Computed properties of W7Ag (C2/m)

The starting structure is that of W (Im-3m), with 1/8 of the W replaced by Ag in one ordered arrangement.

Method
The geometry is from r2SCAN (our DFT code, 500 eV cutoff) under symmetry constraints. Values from the hybrid HSE06 (our DFT code) follow a separate relaxation.

Computing times, on virtual CPUs of a shared AMD EPYC server
Method | k-points | One run
r2SCAN (our DFT code) | 9×9×8 | 2.2 min on 1 CPU
SCAN+rVV10 (VASP) | 9×9×8 | not given
r2SCAN+SOC (our DFT code) | 9×9×8 | 2.6 min on 6 CPUs
HSE06 (our DFT code) | 7×7×7 | 88 s on 8 CPUs
HISS (our DFT code) | 7×7×7 | 86 s on 8 CPUs
One run is the wall time to compute the 8-atom cell from scratch, at fixed geometry with those k-points, plus any analysis of its bands, orbitals and charges, which differs between methods.

The resistivity is only the part that phonons cause in a perfect, ordered crystal, by the Boltzmann equation with harmonic phonons and no thermal expansion. In tests, half of 74 compounds measured 1.1 to 2 times r2SCAN's value, or 1.2 to 2.1 times PBEsol's, in part from their defects. A quarter measured more, carbides often several times as much, and a few about a third less than was computed. Spin-orbit coupling is left out, and can matter with W: in tests with Ta, W, Re, Ir and Pt, leaving it out put the resistivity 4 to 36% low. The mean over directions is the inverse of the mean conductivity, and is near a polycrystal's value. HSE06 tends to make a metal's bands too wide and its moments too large, so a GGA is often nearer to measurement.

Structure
data_W7Ag
_symmetry_space_group_name_H-M 'C2/m'
_symmetry_Int_Tables_number 12
_cell_length_a 5.506
_cell_length_b 8.94
_cell_length_c 5.512
_cell_angle_alpha 90
_cell_angle_beta 109.04
_cell_angle_gamma 90
loop_
_atom_site_label
_atom_site_fract_x
_atom_site_fract_y
_atom_site_fract_z
Ag1 0 0.5 0
W1 0.2567 0.2444 0.2516
W2 0 0 0
W3 0 0.5 0.5
W4 0 0 0.5

Properties
Property | r2SCAN | HSE06
Formation energy (eV/atom) | 0.323 | 0.351
Volume per atom (Å³) | 16.03 | 15.95
Resistivity from phonons at 300 K (mean over directions), in μΩ cm | 18.5 | n/a

It has no band gap in r2SCAN, and the states at the Fermi level are mainly W d. It has none in HSE06 or HISS either. The tight-binding model GFN1-xTB disagrees on the volume per atom, giving 17.27 Å³.

Stability
At 0 K, r2SCAN finds no imaginary vibration in a supercell of 64 atoms. In r2SCAN it is unstable against its elements.